Relaxed structures: WTiO4

Biaxial strain was applied to WTiO4 in the (001) plane. Positive strain is tensile. The atoms and the rest of the lattice relaxed, so that the only stress is the imposed one.

WTiO4 (I-4m2), -2% biaxial strain in the (001) plane, relaxed in PBE:
{"group": "I-4m2", "cell": {"a": 3.852, "c": 8.779}, "sites": [["O", "4e", 0, 0, 0.2363], ["O", "4f", 0, 0.5, 0.5064], ["Ti", "2d", 0, 0.5, 0.75], ["W", "2a", 0, 0, 0]]}

WTiO4 (I-4m2), -1% biaxial strain in the (001) plane, relaxed in PBE:
{"group": "I-4m2", "cell": {"a": 3.891, "c": 8.742}, "sites": [["O", "4e", 0, 0, 0.2361], ["O", "4f", 0, 0.5, 0.5069], ["Ti", "2d", 0, 0.5, 0.75], ["W", "2a", 0, 0, 0]]}

WTiO4 (I-4m2), +1% biaxial strain in the (001) plane, relaxed in PBE:
{"group": "I-4m2", "cell": {"a": 3.97, "c": 8.67}, "sites": [["O", "4e", 0, 0, 0.2359], ["O", "4f", 0, 0.5, 0.5075], ["Ti", "2d", 0, 0.5, 0.75], ["W", "2a", 0, 0, 0]]}

WTiO4 (I-4m2), +2% biaxial strain in the (001) plane, relaxed in PBE:
{"group": "I-4m2", "cell": {"a": 4.009, "c": 8.639}, "sites": [["O", "4e", 0, 0, 0.2356], ["O", "4f", 0, 0.5, 0.508], ["Ti", "2d", 0, 0.5, 0.75], ["W", "2a", 0, 0, 0]]}

WTiO4 (I-4m2), +2% biaxial strain in the (001) plane, other dimensions held, relaxed in PBE:
{"group": "I-4m2", "cell": {"a": 4.009, "c": 8.704}, "sites": [["O", "4e", 0, 0, 0.2341], ["O", "4f", 0, 0.5, 0.509], ["Ti", "2d", 0, 0.5, 0.75], ["W", "2a", 0, 0, 0]]}
